Relaxed structures: S

Biaxial strain was applied to pure S in the (001) plane. Positive strain is tensile. The atoms and the rest of the lattice relaxed, so that the only stress is the imposed one.

S (Pnnm), -3% biaxial strain in the (001) plane, relaxed in r2SCAN+D3(BJ) (VASP):
{"group": "Pnnm", "cell": {"a": 4.489, "b": 8.837, "c": 14.817}, "sites": [["S", "4e", 0, 0, 0.2292], ["S", "4g", 0.2413, 0.2697, 0], ["S", "8h", 0.0051, 0.6791, 0.1125], ["S", "8h", 0.2496, 0.3659, 0.3545]]}

S (Pnnm), -3% biaxial strain in the (001) plane, relaxed in rev-vdW-DF2 (VASP):
{"group": "Pnnm", "cell": {"a": 4.451, "b": 8.85, "c": 14.803}, "sites": [["S", "4e", 0, 0, 0.2312], ["S", "4g", 0.2483, 0.2721, 0], ["S", "8h", 0.0049, 0.6762, 0.1136], ["S", "8h", 0.2447, 0.3656, 0.3541]]}

S (Pnnm), -1.5% biaxial strain in the (001) plane, relaxed in r2SCAN+D3(BJ) (VASP):
{"group": "Pnnm", "cell": {"a": 4.558, "b": 8.973, "c": 14.663}, "sites": [["S", "4e", 0, 0, 0.2275], ["S", "4g", 0.2389, 0.2759, 0], ["S", "8h", 0.0095, 0.6798, 0.1134], ["S", "8h", 0.2464, 0.8673, 0.1432]]}

S (Pnnm), -1.5% biaxial strain in the (001) plane, relaxed in rev-vdW-DF2 (VASP):
{"group": "Pnnm", "cell": {"a": 4.52, "b": 8.987, "c": 14.621}, "sites": [["S", "4e", 0, 0, 0.2292], ["S", "4g", 0.2451, 0.2804, 0], ["S", "8h", 0.0114, 0.6764, 0.1147], ["S", "8h", 0.2486, 0.3673, 0.3572]]}

S (Pnnm), +1.5% biaxial strain in the (001) plane, relaxed in r2SCAN+D3(BJ) (VASP):
{"group": "Pnnm", "cell": {"a": 4.697, "b": 9.247, "c": 14.453}, "sites": [["S", "4e", 0, 0, 0.2256], ["S", "4g", 0.2331, 0.2797, 0], ["S", "8h", 0.014, 0.684, 0.1146], ["S", "8h", 0.2386, 0.8697, 0.1406]]}

S (Pnnm), +1.5% biaxial strain in the (001) plane, relaxed in rev-vdW-DF2 (VASP):
{"group": "Pnnm", "cell": {"a": 4.658, "b": 9.261, "c": 14.409}, "sites": [["S", "4e", 0, 0, 0.227], ["S", "4g", 0.239, 0.2844, 0], ["S", "8h", 0.0161, 0.6806, 0.1159], ["S", "8h", 0.2432, 0.8695, 0.14]]}

S (Pnnm), +3% biaxial strain in the (001) plane, relaxed in r2SCAN+D3(BJ) (VASP) (doubtful):
{"group": "Pnnm", "cell": {"a": 4.767, "b": 9.383, "c": 14.386}, "sites": [["S", "4e", 0, 0, 0.2256], ["S", "4g", 0.232, 0.2774, 0], ["S", "8h", 0.0124, 0.6874, 0.115], ["S", "8h", 0.2341, 0.8707, 0.1404]]}

S (Pnnm), +3% biaxial strain in the (001) plane, relaxed in rev-vdW-DF2 (VASP):
{"group": "Pnnm", "cell": {"a": 4.726, "b": 9.397, "c": 14.336}, "sites": [["S", "4e", 0, 0, 0.2267], ["S", "4g", 0.2358, 0.2831, 0], ["S", "8h", 0.0169, 0.6838, 0.1163], ["S", "8h", 0.2394, 0.8707, 0.1395]]}

S (Pnnm), +3% biaxial strain in the (001) plane, other dimensions held, relaxed in r2SCAN+D3(BJ) (VASP):
{"group": "Pnnm", "cell": {"a": 4.767, "b": 9.383, "c": 14.532}, "sites": [["S", "4e", 0, 0, 0.2247], ["S", "4g", 0.2308, 0.2753, 0], ["S", "8h", 0.0119, 0.6882, 0.1142], ["S", "8h", 0.2345, 0.8708, 0.1404]]}

S (Pnnm), +3% biaxial strain in the (001) plane, other dimensions held, relaxed in rev-vdW-DF2 (VASP):
{"group": "Pnnm", "cell": {"a": 4.726, "b": 9.397, "c": 14.502}, "sites": [["S", "4e", 0, 0, 0.2258], ["S", "4g", 0.2351, 0.2804, 0], ["S", "8h", 0.0153, 0.6846, 0.1153], ["S", "8h", 0.2396, 0.8706, 0.1397]]}
